Relaxed structures: BeZnSTe

A uniaxial stress strained BeZnSTe along [0001]. Positive strain is tensile. Indices refer to the conventional cell of the ordered crystal (R3m). The atoms and the rest of the lattice relaxed, so that the only stress is the imposed one.

BeZnSTe (R3m), relaxed in LDA (GPAW):
{"group": "R3m", "cell": {"a": 3.834, "c": 19.037}, "sites": [["Be", "3a", 0, 0, 0.9917], ["S", "3a", 0, 0, 0.6299], ["Te", "3a", 0, 0, 0.1175], ["Zn", "3a", 0, 0, 0.5108]]}

BeZnSTe (R3m), relaxed in mBEEF (VASP):
{"group": "R3m", "cell": {"a": 3.892, "c": 19.453}, "sites": [["Be", "3a", 0, 0, 0.0075], ["S", "3a", 0, 0, 0.3703], ["Te", "3a", 0, 0, 0.8831], ["Zn", "3a", 0, 0, 0.4891]]}

BeZnSTe (R3m), -0.8% uniaxial strain along [0001], relaxed in r2SCAN (VASP):
{"group": "R3m", "cell": {"a": 3.914, "c": 19.245}, "sites": [["Be", "3a", 0, 0, 0.992], ["S", "3a", 0, 0, 0.6299], ["Te", "3a", 0, 0, 0.1177], ["Zn", "3a", 0, 0, 0.5103]]}

BeZnSTe (R3m), -0.8% uniaxial strain along [0001], relaxed in PBEsol (Quantum ESPRESSO):
{"group": "R3m", "cell": {"a": 3.88, "c": 19.135}, "sites": [["Be", "3a", 0, 0, 0.0087], ["S", "3a", 0, 0, 0.3695], ["Te", "3a", 0, 0, 0.8829], ["Zn", "3a", 0, 0, 0.4889]]}

BeZnSTe (R3m), -0.8% uniaxial strain along [0001], relaxed in LDA (GPAW):
{"group": "R3m", "cell": {"a": 3.842, "c": 18.885}, "sites": [["Be", "3a", 0, 0, 0.0085], ["S", "3a", 0, 0, 0.3698], ["Te", "3a", 0, 0, 0.8823], ["Zn", "3a", 0, 0, 0.4894]]}

BeZnSTe (R3m), -0.8% uniaxial strain along [0001], relaxed in mBEEF (VASP):
{"group": "R3m", "cell": {"a": 3.9, "c": 19.296}, "sites": [["Be", "3a", 0, 0, 0.9924], ["S", "3a", 0, 0, 0.6299], ["Te", "3a", 0, 0, 0.1172], ["Zn", "3a", 0, 0, 0.5106]]}

BeZnSTe (R3m), +0.8% uniaxial strain along [0001], relaxed in r2SCAN (VASP):
{"group": "R3m", "cell": {"a": 3.897, "c": 19.556}, "sites": [["Be", "3a", 0, 0, 0.9924], ["S", "3a", 0, 0, 0.6294], ["Te", "3a", 0, 0, 0.1173], ["Zn", "3a", 0, 0, 0.5109]]}

BeZnSTe (R3m), +0.8% uniaxial strain along [0001], relaxed in PBEsol (Quantum ESPRESSO):
{"group": "R3m", "cell": {"a": 3.864, "c": 19.444}, "sites": [["Be", "3a", 0, 0, 0.0082], ["S", "3a", 0, 0, 0.3701], ["Te", "3a", 0, 0, 0.8833], ["Zn", "3a", 0, 0, 0.4884]]}

BeZnSTe (R3m), +0.8% uniaxial strain along [0001], relaxed in LDA (GPAW):
{"group": "R3m", "cell": {"a": 3.826, "c": 19.189}, "sites": [["Be", "3a", 0, 0, 0.0081], ["S", "3a", 0, 0, 0.3704], ["Te", "3a", 0, 0, 0.8827], ["Zn", "3a", 0, 0, 0.4889]]}

BeZnSTe (R3m), +0.8% uniaxial strain along [0001], relaxed in mBEEF (VASP):
{"group": "R3m", "cell": {"a": 3.884, "c": 19.607}, "sites": [["Be", "3a", 0, 0, 0.9927], ["S", "3a", 0, 0, 0.6295], ["Te", "3a", 0, 0, 0.1168], ["Zn", "3a", 0, 0, 0.5111]]}

BeZnSTe (R3m), +1.6% uniaxial strain along [0001], relaxed in r2SCAN (VASP):
{"group": "R3m", "cell": {"a": 3.89, "c": 19.711}, "sites": [["Be", "3a", 0, 0, 0.9925], ["S", "3a", 0, 0, 0.6291], ["Te", "3a", 0, 0, 0.1172], ["Zn", "3a", 0, 0, 0.5111]]}

BeZnSTe (R3m), +1.6% uniaxial strain along [0001], relaxed in PBEsol (Quantum ESPRESSO):
{"group": "R3m", "cell": {"a": 3.856, "c": 19.598}, "sites": [["Be", "3a", 0, 0, 0.008], ["S", "3a", 0, 0, 0.3704], ["Te", "3a", 0, 0, 0.8834], ["Zn", "3a", 0, 0, 0.4882]]}

BeZnSTe (R3m), +1.6% uniaxial strain along [0001], relaxed in LDA (GPAW):
{"group": "R3m", "cell": {"a": 3.818, "c": 19.341}, "sites": [["Be", "3a", 0, 0, 0.9921], ["S", "3a", 0, 0, 0.6294], ["Te", "3a", 0, 0, 0.1172], ["Zn", "3a", 0, 0, 0.5113]]}

BeZnSTe (R3m), +1.6% uniaxial strain along [0001], relaxed in mBEEF (VASP):
{"group": "R3m", "cell": {"a": 3.877, "c": 19.763}, "sites": [["Be", "3a", 0, 0, 0.9929], ["S", "3a", 0, 0, 0.6293], ["Te", "3a", 0, 0, 0.1167], ["Zn", "3a", 0, 0, 0.5112]]}

BeZnSTe (R3m), +1.6% uniaxial strain along [0001], other dimensions held, relaxed in r2SCAN (VASP):
{"group": "R3m", "cell": {"a": 3.906, "c": 19.711}, "sites": [["Be", "3a", 0, 0, 0.0074], ["S", "3a", 0, 0, 0.3709], ["Te", "3a", 0, 0, 0.8826], ["Zn", "3a", 0, 0, 0.4891]]}

BeZnSTe (R3m), +1.6% uniaxial strain along [0001], other dimensions held, relaxed in PBEsol (Quantum ESPRESSO):
{"group": "R3m", "cell": {"a": 3.872, "c": 19.598}, "sites": [["Be", "3a", 0, 0, 0.992], ["S", "3a", 0, 0, 0.6296], ["Te", "3a", 0, 0, 0.1168], ["Zn", "3a", 0, 0, 0.5116]]}

BeZnSTe (R3m), +1.6% uniaxial strain along [0001], other dimensions held, relaxed in LDA (GPAW):
{"group": "R3m", "cell": {"a": 3.834, "c": 19.341}, "sites": [["Be", "3a", 0, 0, 0.0078], ["S", "3a", 0, 0, 0.3707], ["Te", "3a", 0, 0, 0.8826], ["Zn", "3a", 0, 0, 0.4889]]}

BeZnSTe (R3m), +1.6% uniaxial strain along [0001], other dimensions held, relaxed in mBEEF (VASP):
{"group": "R3m", "cell": {"a": 3.892, "c": 19.763}, "sites": [["Be", "3a", 0, 0, 0.9929], ["S", "3a", 0, 0, 0.6293], ["Te", "3a", 0, 0, 0.1168], ["Zn", "3a", 0, 0, 0.5111]]}
